Relaxed structures: HfTiC2

Films of HfTiC2 were cut with (010) or (100) faces. Each has the bulk's composition, and bare surfaces. Indices refer to the conventional cell of the ordered crystal (Pmmn). On the cubic axes of the simpler crystal in which Ti and Hf aren't told apart, (010) is of the type {100} and (100) is of the type {110}. The in-plane lattice was held at the bulk's, and all atoms relaxed.

HfTiC2 (Pmmn), relaxed in r2SCAN (our DFT code):
{"group": "Pmmn", "origin": 2, "cell": {"a": 3.176, "b": 4.511, "c": 6.342}, "sites": [["C", "2b", 0.25, 0.75, 0.1334], ["C", "2b", 0.25, 0.75, 0.6149], ["Hf", "2a", 0.25, 0.25, 0.13], ["Ti", "2a", 0.25, 0.25, 0.6216]]}

The (100) surface of HfTiC2 (Pmmn), 9.5 Å film, relaxed in r2SCAN (our DFT code):
24
Lattice="4.5114 0 0 0 6.3424 0 0 0 20.8809" pbc="T T F"
C 1.128 5.468 6.531
Hf 3.384 5.502 6.534
C 1.128 2.458 6.567
Ti 3.384 2.402 6.717
C 3.384 0.802 7.946
Hf 1.128 0.801 7.998
Ti 1.128 3.944 7.992
C 3.384 3.926 8.003
C 1.128 2.433 9.689
Ti 3.384 2.406 9.742
C 1.128 5.507 9.682
Hf 3.384 5.519 9.686
Ti 1.128 3.936 11.139
Hf 1.128 0.824 11.195
C 3.384 0.835 11.199
C 3.384 3.909 11.192
C 1.128 2.417 12.877
Ti 3.384 2.399 12.889
C 1.128 5.54 12.935
Hf 3.384 5.542 12.883
Ti 1.128 3.94 14.164
Hf 1.128 0.84 14.347
C 3.384 3.885 14.314
C 3.384 0.874 14.35

The (100) surface of HfTiC2 (Pmmn), 9.5 Å film, relaxed in PBEsol (GPAW):
24
Lattice="4.4868 0 0 0 6.3068 0 0 0 20.8809" pbc="T T F"
C 1.122 5.431 6.522
C 1.122 2.457 6.568
Hf 3.365 5.466 6.555
Ti 3.365 2.391 6.73
Hf 1.122 0.796 8.023
C 3.365 0.805 7.977
Ti 1.122 3.92 8.044
C 3.365 3.897 8.041
C 1.122 2.426 9.669
Ti 3.365 2.391 9.722
C 1.122 5.469 9.665
Hf 3.365 5.49 9.685
Hf 1.122 0.817 11.196
C 3.365 0.838 11.216
Ti 1.122 3.916 11.159
C 3.365 3.88 11.212
C 1.122 2.409 12.84
Ti 3.365 2.387 12.837
C 1.122 5.502 12.904
Hf 3.365 5.511 12.858
Ti 1.122 3.915 14.151
Hf 1.122 0.841 14.326
C 3.365 3.849 14.313
C 3.365 0.876 14.359
